Relaxed structures: Sr3NbTi2O9

In Sr3NbTi2O9, every Ti atom was replaced by Zr or Hf. Each began in the structure of Sr3NbTi2O9, and the atoms and the lattice relaxed within its symmetry.

Sr3NbTi2O9 (P4/mmm), relaxed in PBEsol (SIESTA):
{"group": "P4/mmm", "cell": {"a": 3.94, "c": 11.811}, "sites": [["Nb", "1d", 0.5, 0.5, 0.5], ["O", "1c", 0.5, 0.5, 0], ["O", "2e", 0, 0.5, 0.5], ["O", "2h", 0.5, 0.5, 0.3313], ["O", "4i", 0, 0.5, 0.1661], ["Sr", "1a", 0, 0, 0], ["Sr", "2g", 0, 0, 0.3203], ["Ti", "2h", 0.5, 0.5, 0.163]]}

Sr3NbZr2O9 (P4/mmm), unstable to distortion according to a learned potential, relaxed in PBEsol (SIESTA):
{"group": "P4/mmm", "cell": {"a": 4.089, "c": 12.293}, "sites": [["Nb", "1d", 0.5, 0.5, 0.5], ["O", "1c", 0.5, 0.5, 0], ["O", "2e", 0, 0.5, 0.5], ["O", "2h", 0.5, 0.5, 0.3377], ["O", "4i", 0, 0.5, 0.17], ["Sr", "1a", 0, 0, 0], ["Sr", "2g", 0, 0, 0.3351], ["Zr", "2h", 0.5, 0.5, 0.1684]]}

Sr3NbHf2O9 (P4/mmm), held on the lattice of Sr3NbTi2O9, relaxed in PBE (VASP):
{"group": "P4/mmm", "cell": {"a": 3.987, "c": 11.957}, "sites": [["Hf", "2h", 0.5, 0.5, 0.1676], ["Nb", "1d", 0.5, 0.5, 0.5], ["O", "1c", 0.5, 0.5, 0], ["O", "2e", 0, 0.5, 0.5], ["O", "2h", 0.5, 0.5, 0.3357], ["O", "4i", 0, 0.5, 0.1686], ["Sr", "1a", 0, 0, 0], ["Sr", "2g", 0, 0, 0.3343]]}

Sr3NbHf2O9 (P4/mmm), held on the lattice of Sr3NbTi2O9, relaxed in PBEsol (SIESTA):
{"group": "P4/mmm", "cell": {"a": 3.94, "c": 11.811}, "sites": [["Hf", "2h", 0.5, 0.5, 0.1676], ["Nb", "1d", 0.5, 0.5, 0.5], ["O", "1c", 0.5, 0.5, 0], ["O", "2e", 0, 0.5, 0.5], ["O", "2h", 0.5, 0.5, 0.3356], ["O", "4i", 0, 0.5, 0.1687], ["Sr", "1a", 0, 0, 0], ["Sr", "2g", 0, 0, 0.334]]}
